Computed properties of Sc4Co (I4/m)

The starting structure is a calculated one from the Alexandria database (agm005545184).

Method
The geometry is from PBEsol (VASP, 450 eV cutoff) under symmetry constraints. Single-point runs followed with the hybrid HSE06 (VASP). Values from the machine-learned potential PET-OMat-S and r2SCAN (VASP) follow a separate relaxation.

Computing times, on virtual CPUs of a shared Intel Xeon server
Method | k-points | One run
PBEsol (VASP) | 11×11×11 | 67 s on 4 CPUs
r2SCAN (VASP) | 11×11×11 | 2.8 min on 16 CPUs
HSE06 (VASP) | 10×10×10 | 3.6 h on 16 CPUs
PET-OMat-S | n/a | under 1 s on 1 CPU
One run is the wall time to compute the 5-atom cell from scratch, at fixed geometry with those k-points, plus any analysis of its bands, orbitals and charges, which differs between methods. HSE06 (VASP) takes its exact exchange from every second k-point along each axis.

The properties listed below are for a state with no moment on Co. HSE06 tends to make a metal's bands too wide and its moments too large, so a GGA is often nearer to measurement. The density of states is a broadened average over interpolated bands, and can be 20% or more from the value at the Fermi level itself.

Structure
{"space_group": "I4/m (No. 87)", "abc_angstrom": [7.912, 7.912, 3.201], "angles": [90, 90, 90], "sites": [["Sc", "8h", 0.242, 0.4233, 0], ["Co", "2a", 0, 0, 0]]}

Properties
Formation energy (eV/atom): PBEsol gives −0.145, PET-OMat-S gives −0.139, r2SCAN gives −0.099
Volume per atom (Å³): PBEsol gives 20.04, PET-OMat-S gives 20.99, r2SCAN gives 20.96
Density of states at E_F (states/eV per atom): PBEsol gives 1.21, HSE06 gives 0.67, r2SCAN gives 1.11
Highest phonon at Γ (cm⁻¹): PET-OMat-S gives 236

It has no band gap in PBEsol, and the states at the Fermi level are mainly Sc d and Co d. It has none in HSE06 either.

Stability
At 0 K, local-orbital LDA in the program SIESTA finds no imaginary vibration at the zone centre, though PET-OMat-S finds it unstable against strain.